Computed properties of HfGe2SiO8 (C2/m)

This crystal was built from SnGe2SiO8 (C2/m; itself made from SnO2 by substitution) by replacing Sn by Hf.

LDA: plane-wave DFT (our DFT code), gave the structure
HSE06@PBE: hybrid DFT (GPAW), at the LDA geometry
SevenNet-0+D3(BJ): machine-learned potential, relaxed for itself
r2SCAN: meta-GGA DFT (our DFT code), relaxed for itself

Computing times, on virtual CPUs of a shared Intel Xeon (Granite Rapids) server
Method | k-points | One run
LDA (our DFT code) | 6×6×6 | 93 s on 1 CPU
r2SCAN (our DFT code) | 6×6×6 | 63 s on 1 CPU
HSE06@PBE (GPAW) | 3×3×3 | not given
SevenNet-0+D3(BJ) | n/a | under 1 s on 1 CPU
One run is the wall time to compute the 12-atom cell from scratch, at fixed geometry with those k-points, plus any analysis of its bands, orbitals and charges, which differs between methods.

Property | LDA | HSE06@PBE | SevenNet-0+D3(BJ) | r2SCAN
Band gap (eV) | 2.54 | 4.51 | n/a | 3.17
Formation energy (eV/atom) | −2.663 | n/a | n/a | −2.484
Volume per atom (Å³) | 9.45 | n/a | 9.80 | 9.65
Bulk modulus (GPa) | 256 | n/a | 219 | n/a
Harmonic-mean electron mass (m_e) | 0.384 | n/a | n/a | 0.372
Harmonic-mean hole mass (m_e) | 1.62 | n/a | n/a | 1.61

In LDA the gap is direct; the valence edge is mainly O p; the conduction edge is mainly Ge s and O s.

At 0 K, LDA finds it unstable, with imaginary vibration at the zone centre (down to 42i cm⁻¹).

The crystal is monoclinic (C2/m). Its primitive cell in POSCAR format:
HfGe2SiO8
1.0
1.979 -4.8609 -0.0271
5.2482 0.0226 -0.0271
-0.0855 0.0573 4.4397
O Si Ge Hf
8 1 2 1
Direct
0.8521 0.8521 0.8466
0.1479 0.1479 0.1534
0.378 0.8155 0.6971
0.1845 0.622 0.3029
0.3419 0.3419 0.7757
0.6581 0.6581 0.2243
0.8155 0.378 0.6971
0.622 0.1845 0.3029
0.5 0.5 0.5
0.5 0 0
0 0.5 0
0 0 0.5

Hf has 6 O at 2.03 to 2.04 Å; Si has 6 O at 1.76 to 1.87 Å; Ge has 6 O at 1.86 to 1.96 Å.